Relaxed structures: LaRhPdGa2

Films of LaRhPdGa2 with (100) faces were cut to different thicknesses. Each has the bulk's composition, and bare surfaces. Indices refer to the conventional cell of the ordered crystal (P4/nmm). The in-plane lattice was held at the bulk's, and all atoms relaxed.

LaRhPdGa2 (P4/nmm), relaxed in r2SCAN+SOC:
{"group": "P4/nmm", "origin": 2, "cell": {"a": 4.367, "c": 10.049}, "sites": [["Ga", "2b", 0.25, 0.75, 0.5], ["Ga", "2c", 0.25, 0.25, 0.1189], ["La", "2c", 0.25, 0.25, 0.7606], ["Pd", "2c", 0.25, 0.25, 0.3701], ["Rh", "2a", 0.25, 0.75, 0]]}

The (100) surface of LaRhPdGa2 (P4/nmm), 4.3 Å film, relaxed in r2SCAN:
10
Lattice="4.3663 0 0 0 10.0523 0 0 0 15.163" pbc="T T F"
La 2.183 1.388 6.002
Ga 0 6.569 6.738
Rh 0 9.511 6.747
Ga 2.183 8.31 6.751
Pd 0 4.08 7.436
Pd 2.183 5.972 7.727
Rh 2.183 0.541 8.416
Ga 0 1.742 8.412
Ga 2.183 3.483 8.425
La 0 8.665 9.161

The (100) surface of LaRhPdGa2 (P4/nmm), 4.3 Å film, relaxed in PBEsol:
10
Lattice="4.3261 0 0 0 9.9998 0 0 0 15.163" pbc="T T F"
La 2.163 1.425 6.04
Ga 0 6.523 6.712
Ga 2.163 8.282 6.743
Rh 0 9.509 6.735
Pd 0 4.056 7.434
Pd 2.163 5.944 7.729
Rh 2.163 0.491 8.428
Ga 0 1.718 8.42
Ga 2.163 3.477 8.451
La 0 8.575 9.123

The (100) surface of LaRhPdGa2 (P4/nmm), 4.3 Å film, relaxed in r2SCAN+SOC:
10
Lattice="4.3665 0 0 0 10.0502 0 0 0 15.163" pbc="T T F"
La 2.183 1.384 5.998
Ga 0 6.571 6.74
Rh 0 9.509 6.746
Ga 2.183 8.308 6.753
Pd 0 4.081 7.438
Pd 2.183 5.969 7.725
Rh 2.183 0.541 8.417
Ga 0 1.742 8.41
Ga 2.183 3.479 8.423
La 0 8.666 9.165

The (100) surface of LaRhPdGa2 (P4/nmm), 6.5 Å film, relaxed in r2SCAN:
15
Lattice="4.3663 0 0 0 10.0523 0 0 0 17.326" pbc="T T F"
Ga 2.183 8.92 6.215
Ga 0 5.105 6.544
Pd 2.183 6.417 6.536
La 2.183 2.176 6.616
Rh 0 9.93 6.679
Rh 2.183 0.045 8.663
Ga 0 1.24 8.663
Pd 0 3.703 8.663
Ga 2.183 5.074 8.663
La 0 7.763 8.663
Rh 0 9.93 10.647
La 2.183 2.176 10.71
Ga 0 5.105 10.782
Pd 2.183 6.417 10.79
Ga 2.183 8.92 11.111

The (100) surface of LaRhPdGa2 (P4/nmm), 6.5 Å film, relaxed in PBEsol:
15
Lattice="4.3261 0 0 0 9.9998 0 0 0 17.326" pbc="T T F"
Ga 2.163 8.853 6.253
Ga 0 5.083 6.544
La 2.163 2.16 6.638
Pd 2.163 6.378 6.553
Rh 0 9.919 6.676
Rh 2.163 0.031 8.663
Ga 0 1.25 8.663
Pd 0 3.686 8.663
Ga 2.163 5.028 8.663
La 0 7.705 8.663
Rh 0 9.919 10.65
La 2.163 2.16 10.688
Ga 0 5.083 10.782
Pd 2.163 6.378 10.773
Ga 2.163 8.853 11.073

The (100) surface of LaRhPdGa2 (P4/nmm), 6.5 Å film, relaxed in r2SCAN+SOC:
15
Lattice="4.3665 0 0 0 10.0502 0 0 0 17.326" pbc="T T F"
Ga 2.183 8.918 6.218
Ga 0 5.102 6.542
Pd 2.183 6.414 6.535
La 2.183 2.182 6.618
Rh 0 9.928 6.678
Rh 2.183 0.044 8.663
Ga 0 1.239 8.663
Pd 0 3.701 8.663
Ga 2.183 5.072 8.663
La 0 7.76 8.663
Rh 0 9.928 10.648
La 2.183 2.182 10.708
Ga 0 5.102 10.784
Pd 2.183 6.414 10.791
Ga 2.183 8.918 11.108

The (100) surface of LaRhPdGa2 (P4/nmm), 8.7 Å film, relaxed in r2SCAN:
20
Lattice="4.3663 0 0 0 10.0523 0 0 0 19.489" pbc="T T F"
Ga 2.183 8.89 6.312
Ga 0 5.078 6.432
La 2.183 2.2 6.629
Pd 2.183 6.35 6.556
Rh 0 9.97 6.693
Pd 0 3.711 8.556
La 0 7.69 8.573
Rh 2.183 0.048 8.655
Ga 0 1.236 8.725
Ga 2.183 5.043 8.731
Ga 0 5.009 10.758
Ga 2.183 8.817 10.764
Rh 0 10.004 10.834
La 2.183 2.362 10.916
Pd 2.183 6.341 10.933
Rh 2.183 0.083 12.796
Pd 0 3.703 12.933
La 0 7.853 12.86
Ga 2.183 4.974 13.057
Ga 0 1.162 13.177

The (100) surface of LaRhPdGa2 (P4/nmm), 8.7 Å film, relaxed in PBEsol:
20
Lattice="4.3261 0 0 0 9.9998 0 0 0 19.489" pbc="T T F"
Ga 2.163 8.948 6.343
Ga 0 5.14 6.436
Pd 2.163 6.429 6.49
Rh 0 0.099 6.741
La 2.163 2.232 6.67
La 0 7.664 8.53
Pd 0 3.778 8.586
Ga 2.163 5.082 8.643
Rh 2.163 0.111 8.677
Ga 0 1.33 8.821
Ga 2.163 8.67 10.668
Ga 0 4.918 10.846
Rh 0 9.889 10.812
Pd 2.163 6.222 10.902
La 2.163 2.336 10.959
Rh 2.163 9.901 12.748
La 0 7.767 12.819
Pd 0 3.571 12.999
Ga 0 1.052 13.146
Ga 2.163 4.859 13.053

The (100) surface of LaRhPdGa2 (P4/nmm), 8.7 Å film, relaxed in r2SCAN+SOC:
20
Lattice="4.3665 0 0 0 10.0502 0 0 0 19.489" pbc="T T F"
Ga 2.183 8.89 6.314
Ga 0 5.077 6.432
La 2.183 2.205 6.63
Pd 2.183 6.349 6.553
Rh 0 9.969 6.694
Pd 0 3.712 8.558
La 0 7.687 8.574
Rh 2.183 0.048 8.655
Ga 0 1.237 8.725
Ga 2.183 5.043 8.728
Ga 0 5.007 10.761
Ga 2.183 8.814 10.764
Rh 0 10.002 10.834
La 2.183 2.364 10.915
Pd 2.183 6.338 10.931
Rh 2.183 0.082 12.795
Pd 0 3.701 12.936
La 0 7.845 12.858
Ga 2.183 4.973 13.057
Ga 0 1.161 13.175
